Trigonal AgAlSTe from first principles

This crystal was built from AgInSTe (R3m; itself made from PbTe by substitution) by replacing In by Al.

Method
PBEsol: plane-wave DFT (VASP), gave the structure
SevenNet-l3i5: machine-learned potential, relaxed for itself

Computing times, on virtual CPUs of a shared server
Method | k-points | One run
PBEsol (VASP) | 11×11×11 | 69 s on 1 CPU
SCAN (VASP) | 11×11×11 | 3.3 min on 2 CPUs
SevenNet-l3i5 | n/a | under 1 s on 1 CPU
One run is the wall time to compute the 4-atom cell from scratch, at fixed geometry with those k-points, plus any analysis of its bands, orbitals and charges, which differs between methods.

A machine-learned potential finds that this structure, once disturbed, distorts and gains at least 60 meV per atom. The density of states is a broadened average over interpolated bands, and can be 20% or more from the value at the Fermi level itself. The formation energy's elemental references include the S8 molecule. The Fermi velocity is from interpolated bands, which at times puts it 10 to 20% too low.

Properties
Property | PBEsol | SevenNet-l3i5
Formation energy (eV/atom) | −0.367 | −0.368
Volume per atom (Å³) | 20.23 | 21.27
Density of states at E_F (states/eV per atom) | 0.22 | n/a
Mean Fermi velocity (10⁵ m/s) | 5.5 | n/a

It has no band gap in PBEsol.

Stability
At 0 K, SevenNet-l3i5 finds it unstable against strain.

Structure
The crystal is trigonal, R3m (No. 160, hexagonal axes), with a = 3.748 Å, c = 19.955 Å. Its sites are S 3a (0, 0, 0.4895); Ag 3a (0, 0, 0.2436); Al 3a (0, 0, 0.7604); Te 3a (0, 0, 0.0065).